HgLiTe (Pnma)

This crystal was modelled from NaLiTe (Pnma) by replacing Na by Hg.

The geometry is from PBEsol (VASP, 520 eV cutoff) under symmetry constraints. Values from the machine-learned potential PET-OMat-S follow a separate relaxation.

Computing times, on virtual CPUs of a shared server
Method | k-points | One run
PBEsol (VASP) | 4×7×4 | 4.1 min on 1 CPU
LAK (VASP) | 4×7×4 | 8.4 min on 2 CPUs
PET-OMat-S | n/a | under 1 s on 1 CPU
One run is the wall time to compute the 12-atom cell from scratch, at fixed geometry with those k-points, plus any analysis of its bands, orbitals and charges, which differs between methods.

The density of states is a broadened average over interpolated bands, and can be 20% or more from the value at the Fermi level itself.

data_HgLiTe
_symmetry_space_group_name_H-M 'Pnma'
_symmetry_Int_Tables_number 62
_cell_length_a 7.85
_cell_length_b 4.475
_cell_length_c 7.951
_cell_angle_alpha 90
_cell_angle_beta 90
_cell_angle_gamma 90
loop_
_atom_site_label
_atom_site_fract_x
_atom_site_fract_y
_atom_site_fract_z
Li1 0.1227 0.25 0.4358
Hg1 0.0228 0.25 0.8139
Te1 0.2608 0.25 0.1201

Property | Method and value
Formation energy (eV/atom) | PBEsol gives −0.449, PET-OMat-S gives −0.448
Volume per atom (Å³) | PBEsol gives 23.28, PET-OMat-S gives 25.01
Density of states within 0.4 eV of E_F (states/eV per atom) | PBEsol gives 0.29

It has no band gap in PBEsol, and the states at the Fermi level are mainly Te p and Hg s.

At 0 K, PET-OMat-S finds almost no stiffness against one strain.